Relaxed structures: WMoO6

Biaxial strain was applied to WMoO6 in the (001) plane. Positive strain is tensile. Indices refer to the conventional cell of the ordered crystal (Amm2). The atoms and the rest of the lattice relaxed, so that the only stress is the imposed one.

WMoO6 (Amm2), -1.5% biaxial strain in the (001) plane, relaxed in rev-vdW-DF2 (VASP):
{"group": "Amm2", "cell": {"a": 3.707, "b": 3.721, "c": 14.655}, "sites": [["Mo", "2a", 0, 0, 0.895], ["O", "2a", 0, 0, 0.0678], ["O", "2a", 0, 0, 0.4175], ["O", "2a", 0, 0, 0.7807], ["O", "2b", 0.5, 0, 0.2206], ["O", "2b", 0.5, 0, 0.5811], ["O", "2b", 0.5, 0, 0.9334], ["W", "2b", 0.5, 0, 0.1039]]}

WMoO6 (Amm2), +1.5% biaxial strain in the (001) plane, relaxed in rev-vdW-DF2 (VASP):
{"group": "Amm2", "cell": {"a": 3.82, "b": 3.835, "c": 14.064}, "sites": [["Mo", "2a", 0, 0, 0.8963], ["O", "2a", 0, 0, 0.0691], ["O", "2a", 0, 0, 0.4143], ["O", "2a", 0, 0, 0.7773], ["O", "2b", 0.5, 0, 0.2239], ["O", "2b", 0.5, 0, 0.5845], ["O", "2b", 0.5, 0, 0.9324], ["W", "2b", 0.5, 0, 0.1021]]}

WMoO6 (Amm2), +3% biaxial strain in the (001) plane, relaxed in rev-vdW-DF2 (VASP):
{"group": "Amm2", "cell": {"a": 3.876, "b": 3.891, "c": 13.85}, "sites": [["Mo", "2a", 0, 0, 0.8969], ["O", "2a", 0, 0, 0.0698], ["O", "2a", 0, 0, 0.4134], ["O", "2a", 0, 0, 0.7761], ["O", "2b", 0.5, 0, 0.225], ["O", "2b", 0.5, 0, 0.5855], ["O", "2b", 0.5, 0, 0.9318], ["W", "2b", 0.5, 0, 0.1014]]}

WMoO6 (Amm2), +3% biaxial strain in the (001) plane, other dimensions held, relaxed in rev-vdW-DF2 (VASP):
{"group": "Amm2", "cell": {"a": 3.876, "b": 3.891, "c": 14.324}, "sites": [["Mo", "2a", 0, 0, 0.8998], ["O", "2a", 0, 0, 0.0678], ["O", "2a", 0, 0, 0.4157], ["O", "2a", 0, 0, 0.783], ["O", "2b", 0.5, 0, 0.2182], ["O", "2b", 0.5, 0, 0.5832], ["O", "2b", 0.5, 0, 0.9337], ["W", "2b", 0.5, 0, 0.0987]]}
